Relaxed structures: NaSrHfNbO6

Biaxial strain was applied to NaSrHfNbO6 in the (001) plane. Positive strain is tensile. The atoms and the rest of the lattice relaxed, so that the only stress is the imposed one.

NaSrHfNbO6 (F-43m), unstable to distortion according to a learned potential, relaxed in LAK (VASP):
{"group": "F-43m", "cell": {"a": 8.144}, "sites": [["Hf", "4a", 0, 0, 0], ["Na", "4c", 0.25, 0.25, 0.25], ["Nb", "4b", 0, 0, 0.5], ["O", "24f", 0, 0, 0.2532], ["Sr", "4d", 0.25, 0.25, 0.75]]}

NaSrHfNbO6 (F-43m), +1% biaxial strain in the (001) plane, relaxed in r2SCAN (VASP):
{"group": "I-4m2", "cell": {"a": 5.758, "c": 8.029}, "sites": [["Hf", "2a", 0, 0, 0], ["Na", "2c", 0, 0.5, 0.25], ["Nb", "2b", 0, 0, 0.5], ["O", "4e", 0, 0, 0.2547], ["O", "8g", 0.2453, 0.2453, 0.5], ["Sr", "2d", 0, 0.5, 0.75]]}

NaSrHfNbO6 (F-43m), +1% biaxial strain in the (001) plane, relaxed in PBEsol (VASP):
{"group": "I-4m2", "cell": {"a": 5.747, "c": 8.016}, "sites": [["Hf", "2a", 0, 0, 0], ["Na", "2c", 0, 0.5, 0.25], ["Nb", "2b", 0, 0, 0.5], ["O", "4e", 0, 0, 0.2549], ["O", "8g", 0.2452, 0.2452, 0.5], ["Sr", "2d", 0, 0.5, 0.75]]}

NaSrHfNbO6 (F-43m), +2% biaxial strain in the (001) plane, relaxed in r2SCAN (VASP):
{"group": "I-4m2", "cell": {"a": 5.815, "c": 7.999}, "sites": [["Hf", "2a", 0, 0, 0], ["Na", "2c", 0, 0.5, 0.25], ["Nb", "2b", 0, 0, 0.5], ["O", "4e", 0, 0, 0.2548], ["O", "8g", 0.2452, 0.2452, 0.5], ["Sr", "2d", 0, 0.5, 0.75]]}

NaSrHfNbO6 (F-43m), +2% biaxial strain in the (001) plane, relaxed in PBEsol (VASP):
{"group": "I-4m2", "cell": {"a": 5.804, "c": 7.987}, "sites": [["Hf", "2a", 0, 0, 0], ["Na", "2c", 0, 0.5, 0.25], ["Nb", "2b", 0, 0, 0.5], ["O", "4e", 0, 0, 0.255], ["O", "8g", 0.2451, 0.2451, 0.5], ["Sr", "2d", 0, 0.5, 0.75]]}

NaSrHfNbO6 (F-43m), +3% biaxial strain in the (001) plane, relaxed in r2SCAN (VASP):
{"group": "I-4m2", "cell": {"a": 5.872, "c": 7.969}, "sites": [["Hf", "2a", 0, 0, 0], ["Na", "2c", 0, 0.5, 0.25], ["Nb", "2b", 0, 0, 0.5], ["O", "4e", 0, 0, 0.2549], ["O", "8g", 0.245, 0.245, 0.5], ["Sr", "2d", 0, 0.5, 0.75]]}

NaSrHfNbO6 (F-43m), +3% biaxial strain in the (001) plane, relaxed in PBEsol (VASP):
{"group": "I-4m2", "cell": {"a": 5.861, "c": 7.959}, "sites": [["Hf", "2a", 0, 0, 0], ["Na", "2d", 0, 0.5, 0.75], ["Nb", "2b", 0, 0, 0.5], ["O", "4e", 0, 0, 0.255], ["O", "8g", 0.2449, 0.2449, 0.5], ["Sr", "2c", 0, 0.5, 0.25]]}

NaSrHfNbO6 (F-43m), +3% biaxial strain in the (001) plane, relaxed in LAK (VASP):
{"group": "I-4m2", "cell": {"a": 5.931, "c": 8.047}, "sites": [["Hf", "2a", 0, 0, 0], ["Na", "2c", 0, 0.5, 0.25], ["Nb", "2b", 0, 0, 0.5], ["O", "4e", 0, 0, 0.2533], ["O", "8g", 0.2463, 0.2463, 0.5], ["Sr", "2d", 0, 0.5, 0.75]]}

NaSrHfNbO6 (F-43m), +3% biaxial strain in the (001) plane, other dimensions held, relaxed in r2SCAN (VASP):
{"group": "I-4m2", "cell": {"a": 5.872, "c": 8.063}, "sites": [["Hf", "2a", 0, 0, 0], ["Na", "2c", 0, 0.5, 0.25], ["Nb", "2b", 0, 0, 0.5], ["O", "4e", 0, 0, 0.255], ["O", "8g", 0.2449, 0.2449, 0.5], ["Sr", "2d", 0, 0.5, 0.75]]}

NaSrHfNbO6 (F-43m), +3% biaxial strain in the (001) plane, other dimensions held, relaxed in PBEsol (VASP):
{"group": "I-4m2", "cell": {"a": 5.861, "c": 8.047}, "sites": [["Hf", "2a", 0, 0, 0], ["Na", "2d", 0, 0.5, 0.75], ["Nb", "2b", 0, 0, 0.5], ["O", "4e", 0, 0, 0.2551], ["O", "8g", 0.2448, 0.2448, 0.5], ["Sr", "2c", 0, 0.5, 0.25]]}
